Computed properties of Sc2SnSe (I-42d)

This crystal was derived from Ga2SnSe (I-42d) by replacing Ga by Sc.

The geometry is from HSE06 (VASP, 450 eV cutoff) under symmetry constraints. Single-point runs followed with the hybrid MN15 (VASP). Values from r2SCAN (VASP) and the machine-learned potential MACE-MPA-0 follow a separate relaxation.

Computing times, on virtual CPUs of a shared AMD EPYC server
Method | k-points | One run
HSE06 (VASP) | 3×3×3 | 11 min on 16 CPUs
r2SCAN (VASP) | 6×6×6 | 3.8 min on 6 CPUs
MN15 (VASP) | 4×4×4 | 41 min on 16 CPUs
MACE-MPA-0 | n/a | under 1 s on 1 CPU
One run is the wall time to compute the 8-atom cell from scratch, at fixed geometry with those k-points, plus any analysis of its bands, orbitals and charges, which differs between methods. Semilocal runs correct the energies, forces and stresses of HSE06 (VASP) for a coarse k-mesh, and a single run's time leaves them out.

A machine-learned potential finds that this structure, once disturbed, distorts and gains at least 500 meV per atom. MN15 is a global hybrid meta-GGA of the Minnesota family, with many parameters that were fitted to molecules. MN15 typically makes a semiconductor's gap 1.1 eV too wide. The HSE06 k-mesh is coarse, which can put its gap about 0.05 eV off.

data_Sc2SnSe
_symmetry_space_group_name_H-M 'I-42d'
_symmetry_Int_Tables_number 122
_cell_length_a 6.239
_cell_length_b 6.239
_cell_length_c 13.095
_cell_angle_alpha 90
_cell_angle_beta 90
_cell_angle_gamma 90
loop_
_atom_site_label
_atom_site_fract_x
_atom_site_fract_y
_atom_site_fract_z
Sc1 0.25 0.2328 0.375
Se1 0 0 0.5
Sn1 0 0 0

Property | Method and value
Band gap (eV) | HSE06 gives 0.71, r2SCAN gives 0.47, MN15 gives 1.82
Formation energy (eV/atom) | HSE06 gives −0.730, r2SCAN gives −0.769, MACE-MPA-0 gives −0.582
Volume per atom (Å³) | HSE06 gives 31.86, r2SCAN gives 31.87, MACE-MPA-0 gives 31.99
Harmonic-mean electron mass (m_e) | r2SCAN gives 1.981
Harmonic-mean hole mass (m_e) | r2SCAN gives 1.17

In HSE06 the gap is indirect; the conduction edge is mainly Sc d. LDA in the program GPAW has no result, as it didn't converge within the allowed steps.

At 0 K, MACE-MPA-0 finds it unstable, with imaginary vibration at the zone centre (down to 43i cm⁻¹).